CIN (P4/nmm)

This crystal was derived from CBrN (P4/nmm) by replacing Br by I.

How was it computed?
HSE06+D3: hybrid DFT (VASP), gave the structure
r2SCAN+D3(BJ): meta-GGA DFT (our DFT code), relaxed for itself
PET-MAD-S 1.6+D3(BJ): machine-learned potential, relaxed for itself

Computing times, on virtual CPUs of a shared AMD EPYC server
Method | k-points | One run
HSE06+D3 (VASP) | 4×4×3 | not given
r2SCAN+D3(BJ) (our DFT code) | 6×6×5 | 33 s on 1 CPU
r2SCAN+rVV10 (our DFT code) | 6×6×5 | 19 s on 1 CPU
OFR2 (VASP) | 6×6×5 | not given
DSH (VASP) | 3×3×3 | not given
HSE06+BSE (VASP) | 7×7×6 | not given
PET-MAD-S 1.6+D3(BJ) | n/a | under 1 s on 1 CPU
One run is the wall time to compute the 6-atom cell from scratch, at fixed geometry with those k-points, plus any analysis of its bands, orbitals and charges, which differs between methods. One run of DSH (VASP) leaves out the run for its permittivity. Semilocal runs correct the energies, forces and stresses of HSE06+D3 (VASP) for a coarse k-mesh, and a single run's time leaves them out. The time of a method with +BSE in its name includes its semilocal bands and screening, but not the run whose gap it borrows.

A machine-learned potential finds that this structure, once disturbed, distorts and gains at least 9 meV per atom. Spin-orbit coupling is left out of the properties listed below, though the crystal holds I. The formation energy's elemental references include diamond-cubic C and the I2 molecule. HSE06+D3 (VASP): In tests on layered crystals, this functional mostly had a layer's own lattice within 1%, but put the layers 2 to 3% too far apart. The HSE06+D3 k-mesh is coarse, which can put its gap about 0.05 eV off.

Where are the atoms?
The crystal is tetragonal (P4/nmm). Its primitive cell in fractional coordinates:
a, b, c = 5.505, 5.505, 5.891 Å; α, β, γ = 90°, 90°, 90°
C 0 0.5 0.5099
C 0.5 0 0.4901
N 0 0.5 0.3134
N 0.5 0 0.6866
I 0 0.5 0.8491
I 0.5 0 0.1509

What is known of its stability?
At 0 K, rVV10 in our DFT code finds almost no stiffness against one strain. In r2SCAN+D3(BJ) it is unstable against its elements.

What does the calculation predict?
Band gap (eV): HSE06+D3 gives 5.60, r2SCAN+D3(BJ) gives 4.38
Formation energy (eV/atom): r2SCAN+D3(BJ) gives 0.438, PET-MAD-S 1.6+D3(BJ) gives 0.426
Volume per atom (Å³): HSE06+D3 gives 29.75, r2SCAN+D3(BJ) gives 27.19, PET-MAD-S 1.6+D3(BJ) gives 26.76
Harmonic-mean electron mass (m_e): HSE06+D3 gives 1.206, r2SCAN+D3(BJ) gives 1.224

In HSE06+D3 the gap is indirect; the valence edge is mainly I p. The hybrid DSH in the program VASP disagrees on the band gap, giving 7.45 eV. Excitons were added by the Bethe-Salpeter equation (HSE06+BSE, in VASP), on PBEsol bands moved rigidly to the gap of HSE06+D3. In tests, such excitons' binding energies lay up to 35% above those of published calculations. The ions are held still. In a polar crystal their screening weakens the real binding, at times severalfold if it is well under 1 eV. The equation's k-mesh and limited bands can put its refractive index 5% off, or 10% near the absorption edge. HSE06's gap is often 1 to 3 eV too narrow in a wide-gap crystal, and about 1 eV in a thin film, which puts the excitons too low by as much, and an index up to 15% too high. In HSE06+BSE, the lowest direct exciton's binding energy is 2.12 eV, the lowest bright exciton's energy is 3.62 eV and the mean refractive index at 589 nm is 1.89. The binding energy counts from the smallest direct gap, and that exciton is bright.